Relaxed structures: Pb2AsI

In Pb2AsI, one As atom in 7 was replaced by P, S or Sn. All runs used one cell of 28 atoms, in which the atoms and the lattice relaxed.

Pb2AsI (R3m), relaxed in HSE06:
{"group": "R3m", "cell": {"a": 4.379, "c": 24.489}, "sites": [["As", "3a", 0, 0, 0.401], ["I", "3a", 0, 0, 0.5769], ["Pb", "3a", 0, 0, 0.7958], ["Pb", "3a", 0, 0, 0.9998]]}

P substituting for As in Pb2AsI (R3m), 1 in 7, relaxed in r2SCAN:
{"group": "R3", "cell": {"a": 11.543, "c": 24.542}, "sites": [["As", "9b", 0.0486, 0.239, 0.9798], ["As", "9b", 0.1429, 0.7154, 0.3133], ["I", "3a", 0, 0, 0.1378], ["I", "9b", 0.0468, 0.2382, 0.8043], ["I", "9b", 0.1419, 0.7143, 0.1381], ["P", "3a", 0, 0, 0.3146], ["Pb", "3a", 0, 0, 0.7146], ["Pb", "3a", 0, 0, 0.9176], ["Pb", "9b", 0.0467, 0.2342, 0.3803], ["Pb", "9b", 0.0484, 0.2387, 0.5845], ["Pb", "9b", 0.1433, 0.7156, 0.7141], ["Pb", "9b", 0.1477, 0.7128, 0.9194]]}

P substituting for As in Pb2AsI (R3m), 1 in 7, relaxed in PBEsol:
{"group": "R3", "cell": {"a": 11.404, "c": 23.901}, "sites": [["As", "9b", 0.0487, 0.2389, 0.9797], ["As", "9b", 0.1431, 0.7154, 0.3132], ["I", "3a", 0, 0, 0.14], ["I", "9b", 0.0467, 0.2384, 0.8067], ["I", "9b", 0.1417, 0.7143, 0.1405], ["P", "3a", 0, 0, 0.3145], ["Pb", "3a", 0, 0, 0.7148], ["Pb", "3a", 0, 0, 0.9149], ["Pb", "9b", 0.0465, 0.2338, 0.3804], ["Pb", "9b", 0.0485, 0.2387, 0.582], ["Pb", "9b", 0.1432, 0.7156, 0.7143], ["Pb", "9b", 0.1479, 0.7127, 0.917]]}

P substituting for As in Pb2AsI (R3m), 1 in 7, relaxed in HSE06:
{"group": "R3", "cell": {"a": 11.548, "c": 24.488}, "sites": [["As", "9b", 0.0487, 0.8095, 0.3535], ["As", "9b", 0.143, 0.4277, 0.687], ["I", "3a", 0, 0, 0.8625], ["I", "9b", 0.0476, 0.8086, 0.529], ["I", "9b", 0.1418, 0.4285, 0.8628], ["P", "3a", 0, 0, 0.6854], ["Pb", "3a", 0, 0, 0.0822], ["Pb", "3a", 0, 0, 0.2852], ["Pb", "9b", 0.0461, 0.8146, 0.747], ["Pb", "9b", 0.0489, 0.8099, 0.9523], ["Pb", "9b", 0.1431, 0.4279, 0.0819], ["Pb", "9b", 0.1459, 0.4325, 0.2862]]}

S substituting for As in Pb2AsI (R3m), 1 in 7, relaxed in r2SCAN:
{"group": "R3", "cell": {"a": 11.548, "c": 24.532}, "sites": [["As", "9b", 0.0499, 0.2404, 0.1229], ["As", "9b", 0.1422, 0.7161, 0.4563], ["I", "3a", 0, 0, 0.2817], ["I", "9b", 0.0455, 0.2376, 0.9479], ["I", "9b", 0.141, 0.715, 0.2824], ["Pb", "3a", 0, 0, 0.0608], ["Pb", "3a", 0, 0, 0.8555], ["Pb", "9b", 0.0479, 0.2418, 0.5239], ["Pb", "9b", 0.0491, 0.2395, 0.7276], ["Pb", "9b", 0.1405, 0.714, 0.0597], ["Pb", "9b", 0.1427, 0.7136, 0.8566], ["S", "3a", 0, 0, 0.4556]]}

S substituting for As in Pb2AsI (R3m), 1 in 7, relaxed in PBEsol:
{"group": "R3", "cell": {"a": 11.395, "c": 23.96}, "sites": [["As", "9b", 0.0497, 0.8088, 0.3532], ["As", "9b", 0.1428, 0.4261, 0.6869], ["I", "3a", 0, 0, 0.8588], ["I", "9b", 0.0481, 0.8072, 0.525], ["I", "9b", 0.1412, 0.4288, 0.8595], ["Pb", "3a", 0, 0, 0.0845], ["Pb", "3a", 0, 0, 0.287], ["Pb", "9b", 0.047, 0.8087, 0.7521], ["Pb", "9b", 0.0479, 0.8102, 0.9528], ["Pb", "9b", 0.1404, 0.4262, 0.2853], ["Pb", "9b", 0.1433, 0.4275, 0.0842], ["S", "3a", 0, 0, 0.6866]]}

S substituting for As in Pb2AsI (R3m), 1 in 7, relaxed in HSE06:
{"group": "R3", "cell": {"a": 11.556, "c": 24.449}, "sites": [["As", "9b", 0.0493, 0.8089, 0.3533], ["As", "9b", 0.143, 0.4264, 0.6867], ["I", "3a", 0, 0, 0.8614], ["I", "9b", 0.0483, 0.8075, 0.5273], ["I", "9b", 0.1412, 0.4291, 0.8618], ["Pb", "3a", 0, 0, 0.082], ["Pb", "3a", 0, 0, 0.2872], ["Pb", "9b", 0.0469, 0.8094, 0.9528], ["Pb", "9b", 0.0473, 0.8073, 0.7496], ["Pb", "9b", 0.139, 0.4244, 0.2855], ["Pb", "9b", 0.1429, 0.4272, 0.0818], ["S", "3a", 0, 0, 0.6874]]}

Sn substituting for As in Pb2AsI (R3m), 1 in 7, relaxed in r2SCAN:
{"group": "R3", "cell": {"a": 11.614, "c": 24.674}, "sites": [["As", "9b", 0.0447, 0.811, 0.6377], ["As", "9b", 0.1427, 0.4319, 0.9704], ["I", "3a", 0, 0, 0.1498], ["I", "9b", 0.049, 0.8131, 0.816], ["I", "9b", 0.1433, 0.429, 0.1474], ["Pb", "3a", 0, 0, 0.3651], ["Pb", "3a", 0, 0, 0.57], ["Pb", "9b", 0.0457, 0.8079, 0.2358], ["Pb", "9b", 0.0522, 0.7934, 0.0348], ["Pb", "9b", 0.1416, 0.4292, 0.3662], ["Pb", "9b", 0.143, 0.4282, 0.5743], ["Sn", "3a", 0, 0, 0.9815]]}

Sn substituting for As in Pb2AsI (R3m), 1 in 7, relaxed in PBEsol:
{"group": "R3", "cell": {"a": 11.469, "c": 24.017}, "sites": [["As", "9b", 0.0437, 0.2344, 0.982], ["As", "9b", 0.1441, 0.711, 0.3148], ["I", "3a", 0, 0, 0.139], ["I", "9b", 0.0458, 0.2375, 0.8073], ["I", "9b", 0.1474, 0.7153, 0.1391], ["Pb", "3a", 0, 0, 0.716], ["Pb", "3a", 0, 0, 0.9178], ["Pb", "9b", 0.0454, 0.2373, 0.5836], ["Pb", "9b", 0.0483, 0.2382, 0.3783], ["Pb", "9b", 0.1252, 0.7192, 0.9148], ["Pb", "9b", 0.1414, 0.7118, 0.7168], ["Sn", "3a", 0, 0, 0.3025]]}

Sn substituting for As in Pb2AsI (R3m), 1 in 7, relaxed in HSE06:
{"group": "R3", "cell": {"a": 11.616, "c": 24.626}, "sites": [["As", "9b", 0.0448, 0.811, 0.6377], ["As", "9b", 0.1426, 0.4317, 0.9704], ["I", "3a", 0, 0, 0.1502], ["I", "9b", 0.0489, 0.8131, 0.8164], ["I", "9b", 0.1435, 0.4289, 0.1477], ["Pb", "3a", 0, 0, 0.3648], ["Pb", "3a", 0, 0, 0.5698], ["Pb", "9b", 0.0455, 0.8078, 0.2356], ["Pb", "9b", 0.0522, 0.7931, 0.0346], ["Pb", "9b", 0.1415, 0.4292, 0.3661], ["Pb", "9b", 0.1429, 0.428, 0.5742], ["Sn", "3a", 0, 0, 0.9818]]}
